Relaxed structures: Fe3Ni2

In Fe3Ni2, every Ni atom was replaced by Co, Pd or Pt. Each began in the structure of Fe3Ni2, and the atoms and the lattice relaxed within its symmetry.

Fe3Ni2 (I4/mmm), spin-polarized, unstable to distortion according to a learned potential, relaxed in PBEsol (VASP):
{"group": "I4/mmm", "cell": {"a": 2.882, "c": 13.313}, "sites": [["Fe", "2b", 0, 0, 0.5], ["Fe", "4e", 0, 0, 0.2985], ["Ni", "4e", 0, 0, 0.0983]]}

Fe3Pt2 (I4/mmm), spin-polarized, relaxed in PBEsol (VASP):
{"group": "I4/mmm", "cell": {"a": 2.663, "c": 18.459}, "sites": [["Fe", "2b", 0, 0, 0.5], ["Fe", "4e", 0, 0, 0.2975], ["Pt", "4e", 0, 0, 0.1019]]}

Fe3Pd2 (I4/mmm), held on the lattice of Fe3Ni2, spin-polarized, relaxed in PBEsol (VASP):
{"group": "I4/mmm", "cell": {"a": 2.881, "c": 13.312}, "sites": [["Fe", "2b", 0, 0, 0.5], ["Fe", "4e", 0, 0, 0.2886], ["Pd", "4e", 0, 0, 0.1023]]}
